Relaxed structures: Pt2B

The amount of Hf in Pt2B was varied, by putting it in place of one Pt atom in cells of 54, 24 and 6 atoms. In each cell the atoms and the lattice relaxed.

Pt2B (P63/mmc), relaxed in WC (GPAW):
{"group": "P6_3/mmc", "cell": {"a": 2.91, "c": 10.355}, "sites": [["B", "2c", "1/3", "2/3", 0.25], ["Pt", "4f", "1/3", "2/3", 0.6154]]}

Pt2B (P63/mmc), relaxed in r2SCAN+rVV10 (VASP):
{"group": "P6_3/mmc", "cell": {"a": 2.92, "c": 10.343}, "sites": [["B", "2c", "1/3", "2/3", 0.25], ["Pt", "4f", "1/3", "2/3", 0.6157]]}

Hf substituting for Pt in Pt2B (P63/mmc), 2.78% Hf, relaxed in r2SCAN (our DFT code):
{"group": "P3m1", "cell": {"a": 8.856, "c": 10.282}, "sites": [["B", "1a", 0, 0, 0.2432], ["B", "1b", "1/3", "2/3", 0.2535], ["B", "1c", "2/3", "1/3", 0.2529], ["B", "3d", 0.1147, 0.5573, 0.7512], ["B", "3d", 0.1203, 0.2406, 0.7657], ["B", "3d", 0.4465, 0.2232, 0.7494], ["B", "6e", 0.3377, 0.0038, 0.2473], ["Hf", "1a", 0, 0, 0.5886], ["Pt", "1a", 0, 0, 0.858], ["Pt", "1b", "1/3", "2/3", 0.6183], ["Pt", "1b", "1/3", "2/3", 0.8849], ["Pt", "1c", "2/3", "1/3", 0.616], ["Pt", "1c", "2/3", "1/3", 0.8857], ["Pt", "3d", 0.11, 0.555, 0.3843], ["Pt", "3d", 0.1119, 0.2239, 0.1153], ["Pt", "3d", 0.1135, 0.5567, 0.1171], ["Pt", "3d", 0.1146, 0.2292, 0.3815], ["Pt", "3d", 0.444, 0.222, 0.3841], ["Pt", "3d", 0.4456, 0.2228, 0.1172], ["Pt", "6e", 0.3268, 0.0004, 0.6168], ["Pt", "6e", 0.3415, 0.0045, 0.886]]}

Hf substituting for Pt in Pt2B (P63/mmc), 2.78% Hf, relaxed in PBEsol (our DFT code):
{"group": "P3m1", "cell": {"a": 8.77, "c": 10.279}, "sites": [["B", "1a", 0, 0, 0.2447], ["B", "1b", "1/3", "2/3", 0.2532], ["B", "1c", "2/3", "1/3", 0.2523], ["B", "3d", 0.1139, 0.5569, 0.751], ["B", "3d", 0.1198, 0.2397, 0.7637], ["B", "3d", 0.4462, 0.2231, 0.7499], ["B", "6e", 0.3372, 0.0035, 0.2477], ["Hf", "1a", 0, 0, 0.5894], ["Pt", "1a", 0, 0, 0.8611], ["Pt", "1b", "1/3", "2/3", 0.6172], ["Pt", "1b", "1/3", "2/3", 0.8851], ["Pt", "1c", "2/3", "1/3", 0.6151], ["Pt", "1c", "2/3", "1/3", 0.8858], ["Pt", "3d", 0.1099, 0.5549, 0.3851], ["Pt", "3d", 0.1116, 0.2232, 0.114], ["Pt", "3d", 0.113, 0.5565, 0.1167], ["Pt", "3d", 0.1144, 0.2289, 0.3816], ["Pt", "3d", 0.4443, 0.2221, 0.385], ["Pt", "3d", 0.4456, 0.2228, 0.1163], ["Pt", "6e", 0.3278, 0.0004, 0.6164], ["Pt", "6e", 0.3403, 0.0036, 0.887]]}

Hf substituting for Pt in Pt2B (P63/mmc), 2.78% Hf, relaxed in HSE06 (our DFT code):
{"group": "P3m1", "cell": {"a": 8.806, "c": 10.294}, "sites": [["B", "1a", 0, 0, 0.2423], ["B", "1b", "1/3", "2/3", 0.2531], ["B", "1c", "2/3", "1/3", 0.2526], ["B", "3d", 0.1149, 0.5575, 0.7516], ["B", "3d", 0.1206, 0.2412, 0.7649], ["B", "3d", 0.4466, 0.2233, 0.7502], ["B", "6e", 0.3381, 0.0041, 0.2475], ["Hf", "1a", 0, 0, 0.5886], ["Pt", "1a", 0, 0, 0.8569], ["Pt", "1b", "1/3", "2/3", 0.6184], ["Pt", "1b", "1/3", "2/3", 0.8846], ["Pt", "1c", "2/3", "1/3", 0.6163], ["Pt", "1c", "2/3", "1/3", 0.8858], ["Pt", "3d", 0.1105, 0.5552, 0.3838], ["Pt", "3d", 0.1122, 0.2243, 0.1157], ["Pt", "3d", 0.1132, 0.5566, 0.1174], ["Pt", "3d", 0.1144, 0.2289, 0.381], ["Pt", "3d", 0.4438, 0.2219, 0.3838], ["Pt", "3d", 0.4454, 0.2227, 0.1177], ["Pt", "6e", 0.3278, 0.0006, 0.6174], ["Pt", "6e", 0.3408, 0.0041, 0.8857]]}

Hf substituting for Pt in Pt2B (P63/mmc), 6.25% Hf, relaxed in r2SCAN (our DFT code):
{"group": "P3m1", "cell": {"a": 5.972, "c": 10.207}, "sites": [["B", "1a", 0, 0, 0.2447], ["B", "1c", "2/3", "1/3", 0.7515], ["B", "3d", 0.1814, 0.3628, 0.7654], ["B", "3d", 0.5051, 0.0101, 0.2456], ["Hf", "1a", 0, 0, 0.5865], ["Pt", "1a", 0, 0, 0.8538], ["Pt", "1c", "2/3", "1/3", 0.1169], ["Pt", "1c", "2/3", "1/3", 0.3824], ["Pt", "3d", 0.1676, 0.3352, 0.1185], ["Pt", "3d", 0.1713, 0.3425, 0.3841], ["Pt", "3d", 0.5009, 0.0018, 0.618], ["Pt", "3d", 0.5039, 0.0077, 0.8897]]}

Hf substituting for Pt in Pt2B (P63/mmc), 6.25% Hf, relaxed in PBEsol (our DFT code):
{"group": "P3m1", "cell": {"a": 5.904, "c": 10.222}, "sites": [["B", "1a", 0, 0, 0.2454], ["B", "1c", "2/3", "1/3", 0.7512], ["B", "3d", 0.1809, 0.3619, 0.7639], ["B", "3d", 0.5046, 0.0093, 0.2465], ["Hf", "1a", 0, 0, 0.5884], ["Pt", "1a", 0, 0, 0.8573], ["Pt", "1c", "2/3", "1/3", 0.117], ["Pt", "1c", "2/3", "1/3", 0.3843], ["Pt", "3d", 0.1673, 0.3345, 0.1169], ["Pt", "3d", 0.1706, 0.3412, 0.3837], ["Pt", "3d", 0.5007, 0.0014, 0.6172], ["Pt", "3d", 0.5035, 0.007, 0.8906]]}

Hf substituting for Pt in Pt2B (P63/mmc), 6.25% Hf, relaxed in HSE06 (our DFT code):
{"group": "P3m1", "cell": {"a": 5.94, "c": 10.218}, "sites": [["B", "1a", 0, 0, 0.2438], ["B", "1c", "2/3", "1/3", 0.7526], ["B", "3d", 0.1823, 0.3646, 0.7654], ["B", "3d", 0.5052, 0.0105, 0.2454], ["Hf", "1a", 0, 0, 0.5865], ["Pt", "1a", 0, 0, 0.8532], ["Pt", "1c", "2/3", "1/3", 0.1173], ["Pt", "1c", "2/3", "1/3", 0.3821], ["Pt", "3d", 0.1676, 0.3351, 0.1189], ["Pt", "3d", 0.1711, 0.3422, 0.3838], ["Pt", "3d", 0.501, 0.0019, 0.6185], ["Pt", "3d", 0.5036, 0.0072, 0.8895]]}

Hf substituting for Pt in Pt2B (P63/mmc), 25% Hf, relaxed in r2SCAN (our DFT code):
6
Lattice="3.093 0 0 -1.5465 2.6786 0 0 0 10.0645" pbc="T T T"
Pt 1.546 0.893 1.153
B 0 1.786 2.38
Pt 1.546 0.893 3.808
Hf 0 1.786 6.074
B 1.546 0.893 7.841
Pt 0 1.786 8.938

Hf substituting for Pt in Pt2B (P63/mmc), 25% Hf, relaxed in PBEsol (our DFT code):
6
Lattice="3.0592 0 0 -1.5296 2.6493 0 0 0 10.0578" pbc="T T T"
Pt 1.53 0.883 1.142
B 0 1.766 2.389
Pt 1.53 0.883 3.803
Hf 0 1.766 6.07
B 1.53 0.883 7.825
Pt 0 1.766 8.944

Hf substituting for Pt in Pt2B (P63/mmc), 25% Hf, relaxed in WC (GPAW):
6
Lattice="3.0667 0 0 -1.5334 2.6559 0 0 0 10.0855" pbc="T T T"
Pt 1.533 0.885 1.149
B 0 1.771 2.391
Pt 1.533 0.885 3.817
Hf 0 1.771 6.087
B 1.533 0.885 7.847
Pt 0 1.771 8.965

Hf substituting for Pt in Pt2B (P63/mmc), 25% Hf, relaxed in r2SCAN+rVV10 (VASP):
6
Lattice="3.085 0 0 -1.5425 2.6717 0 0 0 10.044" pbc="T T T"
Pt 1.542 0.891 1.148
B 0 1.781 2.38
Pt 1.542 0.891 3.806
Hf 0 1.781 6.061
B 1.542 0.891 7.815
Pt 0 1.781 8.922

Hf substituting for Pt in Pt2B (P63/mmc), 25% Hf, relaxed in HSE06 (our DFT code):
6
Lattice="3.0729 0 0 -1.5364 2.6612 0 0 0 10.1216" pbc="T T T"
Pt 1.536 0.887 1.173
B 0 1.774 2.377
Pt 1.536 0.887 3.833
Hf 0 1.774 6.115
B 1.536 0.887 7.882
Pt 0 1.774 8.985
